Relaxed structures: CsO2

In CsO2, every O atom was replaced by N or S. Each began in the structure of CsO2, and the atoms and the lattice relaxed within its symmetry.

CsN2 (I4/mmm), relaxed in PBEsol (VASP):
{"group": "I4/mmm", "cell": {"a": 4.549, "c": 7.196}, "sites": [["Cs", "2a", 0, 0, 0], ["N", "4e", 0, 0, 0.4188]]}

CsN2 (I4/mmm), relaxed in LDA (CP2K):
{"group": "I4/mmm", "cell": {"a": 4.419, "c": 7.089}, "sites": [["Cs", "2a", 0, 0, 0], ["N", "4e", 0, 0, 0.4174]]}

CsS2 (I4/mmm), unstable to distortion according to a learned potential, relaxed in PBEsol (VASP):
{"group": "I4/mmm", "cell": {"a": 4.818, "c": 8.556}, "sites": [["Cs", "2a", 0, 0, 0], ["S", "4e", 0, 0, 0.3837]]}

CsS2 (I4/mmm), unstable to distortion according to a learned potential, relaxed in PBE (GPAW):
{"group": "I4/mmm", "cell": {"a": 5.006, "c": 8.924}, "sites": [["Cs", "2a", 0, 0, 0], ["S", "4e", 0, 0, 0.3874]]}

CsS2 (I4/mmm), unstable to distortion according to a learned potential, relaxed in LDA (CP2K):
{"group": "I4/mmm", "cell": {"a": 4.714, "c": 8.414}, "sites": [["Cs", "2a", 0, 0, 0], ["S", "4e", 0, 0, 0.3817]]}

CsN2 (I4/mmm), held on the lattice of CsO2, relaxed in PBEsol (VASP):
{"group": "I4/mmm", "cell": {"a": 4.323, "c": 7.143}, "sites": [["Cs", "2a", 0, 0, 0], ["N", "4e", 0, 0, 0.4182]]}

CsN2 (I4/mmm), held on the lattice of CsO2, relaxed in LDA (CP2K):
{"group": "I4/mmm", "cell": {"a": 4.215, "c": 7.039}, "sites": [["Cs", "2a", 0, 0, 0], ["N", "4e", 0, 0, 0.4169]]}
